Relaxed structures: CsNaF2

Biaxial strain was applied to CsNaF2 in the (0001) plane. Positive strain is tensile. Indices refer to the conventional cell of the ordered crystal (R-3m). The atoms and the rest of the lattice relaxed, so that the only stress is the imposed one.

CsNaF2 (R-3m), relaxed in revPBE (SIESTA):
{"group": "R-3m", "cell": {"a": 3.916, "c": 19.58}, "sites": [["Cs", "3b", 0, 0, 0.5], ["F", "6c", 0, 0, 0.2667], ["Na", "3a", 0, 0, 0]]}

CsNaF2 (R-3m), +0.5% biaxial strain in the (0001) plane, relaxed in PBE (VASP):
{"group": "R-3m", "cell": {"a": 3.825, "c": 19.168}, "sites": [["Cs", "3b", 0, 0, 0.5], ["F", "6c", 0, 0, 0.2685], ["Na", "3a", 0, 0, 0]]}

CsNaF2 (R-3m), +0.5% biaxial strain in the (0001) plane, relaxed in revPBE (SIESTA):
{"group": "R-3m", "cell": {"a": 3.936, "c": 19.528}, "sites": [["Cs", "3b", 0, 0, 0.5], ["F", "6c", 0, 0, 0.2666], ["Na", "3a", 0, 0, 0]]}

CsNaF2 (R-3m), +1% biaxial strain in the (0001) plane, relaxed in PBE (VASP):
{"group": "R-3m", "cell": {"a": 3.844, "c": 19.1}, "sites": [["Cs", "3b", 0, 0, 0.5], ["F", "6c", 0, 0, 0.2684], ["Na", "3a", 0, 0, 0]]}

CsNaF2 (R-3m), +1% biaxial strain in the (0001) plane, relaxed in revPBE (SIESTA):
{"group": "R-3m", "cell": {"a": 3.955, "c": 19.474}, "sites": [["Cs", "3b", 0, 0, 0.5], ["F", "6c", 0, 0, 0.2665], ["Na", "3a", 0, 0, 0]]}

CsNaF2 (R-3m), +1.5% biaxial strain in the (0001) plane, relaxed in PBE (VASP):
{"group": "R-3m", "cell": {"a": 3.863, "c": 19.033}, "sites": [["Cs", "3b", 0, 0, 0.5], ["F", "6c", 0, 0, 0.2684], ["Na", "3a", 0, 0, 0]]}

CsNaF2 (R-3m), +1.5% biaxial strain in the (0001) plane, relaxed in revPBE (SIESTA):
{"group": "R-3m", "cell": {"a": 3.975, "c": 19.41}, "sites": [["Cs", "3b", 0, 0, 0.5], ["F", "6c", 0, 0, 0.2665], ["Na", "3a", 0, 0, 0]]}

CsNaF2 (R-3m), +1.5% biaxial strain in the (0001) plane, other dimensions held, relaxed in PBE (VASP):
{"group": "R-3m", "cell": {"a": 3.863, "c": 19.233}, "sites": [["Cs", "3b", 0, 0, 0.5], ["F", "6c", 0, 0, 0.2681], ["Na", "3a", 0, 0, 0]]}

CsNaF2 (R-3m), +1.5% biaxial strain in the (0001) plane, other dimensions held, relaxed in revPBE (SIESTA):
{"group": "R-3m", "cell": {"a": 3.975, "c": 19.574}, "sites": [["Cs", "3b", 0, 0, 0.5], ["F", "6c", 0, 0, 0.2662], ["Na", "3a", 0, 0, 0]]}
